Crystal record: Ba4BiTe2I (I4/mmm)

Ba4BiTe2I was built from Ba4SbTe2Cl (I4/mmm) by replacing Cl by I, then replacing Sb by Bi.

How was it computed?
We optimised the atoms and lattice with plane-wave r2SCAN in VASP, keeping the symmetry. We then ran G0W0@r2SCAN (VASP) on the result. For comparison we relaxed it with PBEsol (GPAW).

Computing times, on virtual CPUs of a shared Intel Xeon server
Method | k-points | One run
r2SCAN (VASP) | 5×5×5 | not given
r2SCAN (GPAW) | 5×5×5 | 6.2 min on 4 CPUs
PBEsol (GPAW) | 5×5×5 | 5.6 min on 2 CPUs
LAK (VASP) | 5×5×5 | not given
mBEEF (VASP) | 5×5×5 | not given
M06-SX (VASP) | 3×3×3 | not given
HSE06 (VASP) | 3×3×3 | not given
G0W0@r2SCAN (VASP) | 3×3×3 | not given
evGW@r2SCAN (VASP) | 2×2×2 | not given
One run is the wall time to compute the 8-atom cell from scratch, at fixed geometry with those k-points, plus any analysis of its bands, orbitals and charges, which differs between methods. Semilocal runs correct the energies, forces and stresses of M06-SX (VASP) and HSE06 (VASP) for a coarse k-mesh, and a single run's time leaves them out.

The G0W0@r2SCAN gap is rough, as its basis and k-mesh aren't fully converged. Spin-orbit coupling is left out of the properties listed below, though the crystal holds Bi, I and Te. The formation energy's elemental references include the I2 molecule.

What does the calculation predict?
Band gap (eV): r2SCAN gives 0.83, G0W0@r2SCAN gives 1.43, PBEsol gives 0.38
Formation energy (eV/atom): r2SCAN gives −1.877, PBEsol gives −1.584
Volume per atom (Å³): r2SCAN gives 45.13, PBEsol gives 43.07
Bulk modulus (GPa): r2SCAN gives 27, PBEsol gives 28
Harmonic-mean hole mass (m_e): r2SCAN gives 0.39, PBEsol gives 0.27
Shear modulus (GPa): r2SCAN gives 16, PBEsol gives 16

In r2SCAN the gap is nearly direct; the valence edge is mainly Bi p; the conduction edge is mainly Ba d. evGW@r2SCAN tends to overestimate gaps. The self-consistent evGW@r2SCAN in the program VASP gives a band gap of 1.61 eV.

What is known of its stability?
At 0 K, PBEsol finds no imaginary vibration at the zone centre.

Where are the atoms?
The crystal is tetragonal (I4/mmm). Its primitive cell in fractional coordinates:
a, b, c = 8.747, 8.747, 8.747 Å; α, β, γ = 132.12°, 132.12°, 70.05°
I 0.5 0.5 0
Bi 0 0 0
Te 0.75 0.25 0.5
Te 0.25 0.75 0.5
Ba 0.5 0 0.5
Ba 0 0.5 0.5
Ba 0.2381 0.2381 0
Ba 0.7619 0.7619 0